Relaxed structures: ZnV2O4

In ZnV2O4, one Zn atom in 4 was replaced by Mg, Pd or Pb. All runs used one cell of 28 atoms, in which the atoms and the lattice relaxed.

Mg substituting for Zn in ZnV2O4 (I41/amd), 1 in 4, spin-polarized, not the ground state, relaxed in r2SCAN:
{"group": "P-4m2", "cell": {"a": 5.929, "c": 8.378}, "sites": [["Mg", "1a", 0, 0, 0], ["O", "4j", 0, 0.2303, 0.6151], ["O", "4j", 0, 0.2697, 0.134], ["O", "4k", 0.2299, 0.5, 0.3645], ["O", "4k", 0.2696, 0.5, 0.8845], ["V", "4j", 0, 0.249, 0.3739], ["V", "4k", 0.249, 0.5, 0.1243], ["Zn", "1c", 0.5, 0.5, 0.5], ["Zn", "2g", 0, 0.5, 0.7489]]}

Mg substituting for Zn in ZnV2O4 (I41/amd), 1 in 4, spin-polarized, not the ground state, relaxed in PBEsol:
{"group": "P-4m2", "cell": {"a": 5.89, "c": 8.328}, "sites": [["Mg", "1a", 0, 0, 0], ["O", "4j", 0, 0.2302, 0.6156], ["O", "4j", 0, 0.2699, 0.1354], ["O", "4k", 0.231, 0.5, 0.3658], ["O", "4k", 0.2687, 0.5, 0.8849], ["V", "4j", 0, 0.2507, 0.3752], ["V", "4k", 0.2499, 0.5, 0.1257], ["Zn", "1c", 0.5, 0.5, 0.5], ["Zn", "2g", 0, 0.5, 0.7491]]}

Mg substituting for Zn in ZnV2O4 (I41/amd), 1 in 4, spin-polarized, not the ground state, relaxed in HSE06:
{"group": "P-4m2", "cell": {"a": 5.985, "c": 8.356}, "sites": [["Mg", "1a", 0, 0, 0], ["O", "4j", 0, 0.2257, 0.6163], ["O", "4j", 0, 0.2721, 0.1341], ["O", "4k", 0.2276, 0.5, 0.3644], ["O", "4k", 0.2708, 0.5, 0.8871], ["V", "4j", 0, 0.2497, 0.3727], ["V", "4k", 0.2488, 0.5, 0.1253], ["Zn", "1c", 0.5, 0.5, 0.5], ["Zn", "2g", 0, 0.5, 0.7512]]}

Pd substituting for Zn in ZnV2O4 (I41/amd), 1 in 4, spin-polarized, not the ground state, relaxed in r2SCAN:
{"group": "P-4m2", "cell": {"a": 5.96, "c": 8.418}, "sites": [["O", "4j", 0, 0.2292, 0.6186], ["O", "4j", 0, 0.2875, 0.1519], ["O", "4k", 0.2288, 0.5, 0.371], ["O", "4k", 0.2701, 0.5, 0.8868], ["Pd", "1a", 0, 0, 0], ["V", "4j", 0, 0.2508, 0.383], ["V", "4k", 0.2513, 0.5, 0.1293], ["Zn", "1c", 0.5, 0.5, 0.5], ["Zn", "2g", 0, 0.5, 0.7548]]}

Pd substituting for Zn in ZnV2O4 (I41/amd), 1 in 4, spin-polarized, not the ground state, relaxed in PBEsol:
{"group": "P-4m2", "cell": {"a": 5.882, "c": 8.45}, "sites": [["O", "4j", 0, 0.2338, 0.6168], ["O", "4j", 0, 0.2838, 0.1542], ["O", "4k", 0.2305, 0.5, 0.3672], ["O", "4k", 0.2691, 0.5, 0.8873], ["Pd", "1a", 0, 0, 0], ["V", "4j", 0, 0.2487, 0.3816], ["V", "4k", 0.2483, 0.5, 0.1254], ["Zn", "1c", 0.5, 0.5, 0.5], ["Zn", "2g", 0, 0.5, 0.7562]]}

Pd substituting for Zn in ZnV2O4 (I41/amd), 1 in 4, spin-polarized, not the ground state, relaxed in HSE06:
{"group": "P-4m2", "cell": {"a": 5.965, "c": 8.549}, "sites": [["O", "4j", 0, 0.2306, 0.6114], ["O", "4j", 0, 0.2799, 0.1522], ["O", "4k", 0.2309, 0.5, 0.3662], ["O", "4k", 0.2724, 0.5, 0.8873], ["Pd", "1a", 0, 0, 0], ["V", "4j", 0, 0.2525, 0.3787], ["V", "4k", 0.2515, 0.5, 0.1305], ["Zn", "1c", 0.5, 0.5, 0.5], ["Zn", "2g", 0, 0.5, 0.7487]]}

Pb substituting for Zn in ZnV2O4 (I41/amd), 1 in 4, spin-polarized, not the ground state, relaxed in r2SCAN:
{"group": "P-4m2", "cell": {"a": 6.01, "c": 8.553}, "sites": [["O", "4j", 0, 0.2275, 0.621], ["O", "4j", 0, 0.2968, 0.1621], ["O", "4k", 0.2303, 0.5, 0.375], ["O", "4k", 0.2639, 0.5, 0.8897], ["Pb", "1a", 0, 0, 0], ["V", "4j", 0, 0.2531, 0.3895], ["V", "4k", 0.2623, 0.5, 0.1371], ["Zn", "1c", 0.5, 0.5, 0.5], ["Zn", "2g", 0, 0.5, 0.7527]]}

Pb substituting for Zn in ZnV2O4 (I41/amd), 1 in 4, spin-polarized, not the ground state, relaxed in PBEsol:
{"group": "P-4m2", "cell": {"a": 5.956, "c": 8.558}, "sites": [["O", "4j", 0, 0.2291, 0.6214], ["O", "4j", 0, 0.2971, 0.1643], ["O", "4k", 0.2303, 0.5, 0.374], ["O", "4k", 0.2617, 0.5, 0.8926], ["Pb", "1a", 0, 0, 0], ["V", "4j", 0, 0.2525, 0.3902], ["V", "4k", 0.2637, 0.5, 0.1367], ["Zn", "1c", 0.5, 0.5, 0.5], ["Zn", "2g", 0, 0.5, 0.7541]]}

Pb substituting for Zn in ZnV2O4 (I41/amd), 1 in 4, spin-polarized, not the ground state, relaxed in HSE06:
{"group": "P-4m2", "cell": {"a": 6.037, "c": 8.665}, "sites": [["O", "4j", 0, 0.2278, 0.6136], ["O", "4j", 0, 0.2953, 0.1599], ["O", "4k", 0.2292, 0.5, 0.3729], ["O", "4k", 0.2723, 0.5, 0.8869], ["Pb", "1a", 0, 0, 0], ["V", "4j", 0, 0.2561, 0.3847], ["V", "4k", 0.2553, 0.5, 0.1363], ["Zn", "1c", 0.5, 0.5, 0.5], ["Zn", "2g", 0, 0.5, 0.7454]]}
